Relaxed structures: Mg4SeSTe2

The S and Te atoms of Mg4SeSTe2 were arranged in different patterns on the sites that they share. All patterns used one cell of 16 atoms with 6 of these sites, and the atoms and the lattice relaxed.

Mg4SeSTe2 (C2), relaxed in HSE06 (VASP):
{"group": "C2", "cell": {"a": 8.68, "b": 12.16, "c": 6.138, "beta": 135.0}, "sites": [["Mg", "4c", 0.2149, 0.3718, 0.4729], ["Mg", "4c", 0.242, 0.1282, 0.9568], ["S", "2b", 0, 0.25, 0.5], ["Se", "2a", 0, 0.5, 0], ["Te", "2a", 0, 0, 0], ["Te", "2b", 0, 0.75, 0.5]]}

Mg4SeSTe2 (C2), relaxed in PBEsol (VASP):
{"group": "C2", "cell": {"a": 8.663, "b": 12.13, "c": 6.126, "beta": 134.99}, "sites": [["Mg", "4c", 0.2144, 0.3717, 0.9563], ["Mg", "4c", 0.2419, 0.1283, 0.5275], ["S", "2b", 0, 0.25, 0.5], ["Se", "2a", 0, 0.5, 0], ["Te", "2a", 0, 0, 0], ["Te", "2b", 0, 0.75, 0.5]]}

Mg4SeSTe2 (C2), relaxed in r2SCAN (VASP):
{"group": "C2", "cell": {"a": 8.676, "b": 12.171, "c": 6.135, "beta": 135.0}, "sites": [["Mg", "4c", 0.2146, 0.3718, 0.9567], ["Mg", "4c", 0.242, 0.1282, 0.5275], ["S", "2b", 0, 0.25, 0.5], ["Se", "2a", 0, 0.5, 0], ["Te", "2a", 0, 0, 0], ["Te", "2b", 0, 0.75, 0.5]]}

Mg4SeSTe2 (P1), relaxed in HSE06 (VASP):
16
Lattice="-3.0726 3.0737 -6.0922 3.0603 -3.0623 -6.0802 -6.1431 -6.1462 -0.0004" pbc="T T T"
Te -3.116 -6.187 -9.104
Mg -4.834 -4.57 -7.697
Mg -1.443 -1.442 -7.494
Se -0.074 -6.167 -6.102
Se -6.09 -6.096 -6.061
Te -3.108 -3.13 -6.087
Mg -7.717 -4.545 -4.785
Mg -4.434 -7.588 -4.662
Mg -4.702 -1.458 -4.606
Mg -1.604 -4.819 -4.465
S -3.131 -6.185 -3.05
Te 0.024 -3.016 -3.059
Te -3.01 0.027 -3.048
Mg -4.545 -4.787 -1.502
Mg -1.489 -1.473 -1.293
S -6.099 -6.095 -0.012

Mg4SeSTe2 (P1), relaxed in PBEsol (VASP):
16
Lattice="-3.0669 3.0687 -6.0705 3.0554 -3.057 -6.0587 -6.1332 -6.1366 0.0001" pbc="T T T"
Te -3.111 -6.18 -9.066
Mg -4.832 -4.563 -7.67
Mg -1.441 -1.438 -7.465
Se -0.079 -6.155 -6.087
Te -3.103 -3.129 -6.066
Se -6.077 -6.086 -6.031
Mg -7.706 -4.535 -4.77
Mg -4.42 -7.575 -4.651
Mg -4.697 -1.454 -4.59
Mg -1.599 -4.813 -4.445
Te 0.025 -3.005 -3.053
S -3.129 -6.175 -3.041
Te -3.001 0.026 -3.037
Mg -4.535 -4.785 -1.497
Mg -1.485 -1.471 -1.281
S -6.089 -6.082 -0.013

Mg4SeSTe2 (P1), relaxed in r2SCAN (VASP):
16
Lattice="-3.0723 3.0731 -6.0899 3.0614 -3.0633 -6.0794 -6.1442 -6.147 -0.0005" pbc="T T T"
Te -3.116 -6.189 -9.102
Mg -4.835 -4.573 -7.694
Mg -1.442 -1.442 -7.491
Se -0.073 -6.169 -6.102
Se -6.091 -6.097 -6.059
Te -3.108 -3.131 -6.086
Mg -7.718 -4.548 -4.784
Mg -4.433 -7.588 -4.663
Mg -4.703 -1.459 -4.605
Mg -1.602 -4.821 -4.466
Te 0.025 -3.015 -3.059
S -3.131 -6.186 -3.05
Te -3.011 0.027 -3.047
Mg -4.545 -4.788 -1.502
Mg -1.49 -1.473 -1.29
S -6.099 -6.095 -0.012

Mg4SeSTe2 (Ama2), relaxed in PBEsol (VASP):
{"group": "Ama2", "cell": {"a": 8.636, "b": 8.665, "c": 12.194}, "sites": [["Mg", "4b", 0.25, 0.0132, 0.1119], ["Mg", "4b", 0.25, 0.4857, 0.1322], ["Mg", "8c", 0.0133, 0.2708, 0.3785], ["S", "4a", 0, 0, 0.0012], ["Se", "4b", 0.25, 0.2447, 0.2508], ["Te", "4a", 0, 0, 0.4967], ["Te", "4b", 0.25, 0.2542, 0.7502]]}

Mg4SeSTe2 (Ama2), relaxed in r2SCAN (VASP):
{"group": "Ama2", "cell": {"a": 8.656, "b": 8.681, "c": 12.227}, "sites": [["Mg", "4b", 0.25, 0.0133, 0.1125], ["Mg", "4b", 0.25, 0.4859, 0.1318], ["Mg", "8c", 0.0134, 0.2704, 0.3784], ["S", "4a", 0, 0, 0.0009], ["Se", "4b", 0.25, 0.2461, 0.2507], ["Te", "4a", 0, 0, 0.497], ["Te", "4b", 0.25, 0.2536, 0.7502]]}
